Relaxed structures: Au12Zn3Cu

Biaxial strain was applied to Au12Zn3Cu in the (001) plane. Positive strain is tensile. The atoms and the rest of the lattice relaxed, so that the only stress is the imposed one.

Au12Zn3Cu (Im-3m), relaxed in PBEsol (GPAW):
{"group": "Im-3m", "cell": {"a": 8.053}, "sites": [["Au", "24h", 0, 0.2494, 0.2494], ["Cu", "2a", 0, 0, 0], ["Zn", "6b", 0, 0, 0.5]]}

Au12Zn3Cu (Im-3m), -2.4% biaxial strain in the (001) plane, relaxed in r2SCAN (VASP):
{"group": "I4/mmm", "cell": {"a": 7.899, "c": 8.417}, "sites": [["Au", "8h", 0.2498, 0.2498, 0], ["Au", "16n", 0, 0.2495, 0.2516], ["Cu", "2b", 0, 0, 0.5], ["Zn", "2a", 0, 0, 0], ["Zn", "4c", 0, 0.5, 0]]}

Au12Zn3Cu (Im-3m), -2.4% biaxial strain in the (001) plane, relaxed in PBEsol (GPAW):
{"group": "I4/mmm", "cell": {"a": 7.86, "c": 8.375}, "sites": [["Au", "8h", 0.2498, 0.2498, 0], ["Au", "16n", 0, 0.2495, 0.2514], ["Cu", "2b", 0, 0, 0.5], ["Zn", "2a", 0, 0, 0], ["Zn", "4c", 0, 0.5, 0]]}

Au12Zn3Cu (Im-3m), -1.2% biaxial strain in the (001) plane, relaxed in r2SCAN (VASP):
{"group": "I4/mmm", "cell": {"a": 7.996, "c": 8.258}, "sites": [["Au", "8h", 0.2497, 0.2497, 0.5], ["Au", "16n", 0, 0.2494, 0.2511], ["Cu", "2b", 0, 0, 0.5], ["Zn", "2a", 0, 0, 0], ["Zn", "4c", 0, 0.5, 0]]}

Au12Zn3Cu (Im-3m), -1.2% biaxial strain in the (001) plane, relaxed in PBEsol (GPAW):
{"group": "I4/mmm", "cell": {"a": 7.957, "c": 8.22}, "sites": [["Au", "8h", 0.2498, 0.2498, 0.5], ["Au", "16n", 0, 0.2495, 0.251], ["Cu", "2b", 0, 0, 0.5], ["Zn", "2a", 0, 0, 0], ["Zn", "4c", 0, 0.5, 0]]}

Au12Zn3Cu (Im-3m), +1.2% biaxial strain in the (001) plane, relaxed in r2SCAN (VASP):
{"group": "I4/mmm", "cell": {"a": 8.19, "c": 7.935}, "sites": [["Au", "8h", 0.2481, 0.2481, 0.5], ["Au", "16n", 0, 0.2493, 0.2494], ["Cu", "2b", 0, 0, 0.5], ["Zn", "2a", 0, 0, 0], ["Zn", "4c", 0, 0.5, 0]]}

Au12Zn3Cu (Im-3m), +1.2% biaxial strain in the (001) plane, relaxed in PBEsol (GPAW):
{"group": "I4/mmm", "cell": {"a": 8.15, "c": 7.886}, "sites": [["Au", "8h", 0.2479, 0.2479, 0.5], ["Au", "16n", 0, 0.2494, 0.249], ["Cu", "2b", 0, 0, 0.5], ["Zn", "2a", 0, 0, 0], ["Zn", "4c", 0, 0.5, 0]]}

Au12Zn3Cu (Im-3m), +2.4% biaxial strain in the (001) plane, relaxed in r2SCAN (VASP):
{"group": "I4/mmm", "cell": {"a": 8.287, "c": 7.767}, "sites": [["Au", "8h", 0.2463, 0.2463, 0.5], ["Au", "16n", 0, 0.2493, 0.2473], ["Cu", "2b", 0, 0, 0.5], ["Zn", "2a", 0, 0, 0], ["Zn", "4c", 0, 0.5, 0]]}

Au12Zn3Cu (Im-3m), +2.4% biaxial strain in the (001) plane, relaxed in PBEsol (GPAW):
{"group": "I4/mmm", "cell": {"a": 8.247, "c": 7.719}, "sites": [["Au", "8h", 0.2461, 0.2461, 0.5], ["Au", "16n", 0, 0.2494, 0.2469], ["Cu", "2b", 0, 0, 0.5], ["Zn", "2a", 0, 0, 0], ["Zn", "4c", 0, 0.5, 0]]}

Au12Zn3Cu (Im-3m), +2.4% biaxial strain in the (001) plane, other dimensions held, relaxed in r2SCAN (VASP):
{"group": "I4/mmm", "cell": {"a": 8.287, "c": 8.093}, "sites": [["Au", "8h", 0.2486, 0.2486, 0.5], ["Au", "16n", 0, 0.2492, 0.2501], ["Cu", "2b", 0, 0, 0.5], ["Zn", "2a", 0, 0, 0], ["Zn", "4c", 0, 0.5, 0]]}

Au12Zn3Cu (Im-3m), +2.4% biaxial strain in the (001) plane, other dimensions held, relaxed in PBEsol (GPAW):
{"group": "I4/mmm", "cell": {"a": 8.247, "c": 8.053}, "sites": [["Au", "8h", 0.2488, 0.2488, 0.5], ["Au", "16n", 0, 0.2493, 0.2502], ["Cu", "2b", 0, 0, 0.5], ["Zn", "2a", 0, 0, 0], ["Zn", "4c", 0, 0.5, 0]]}
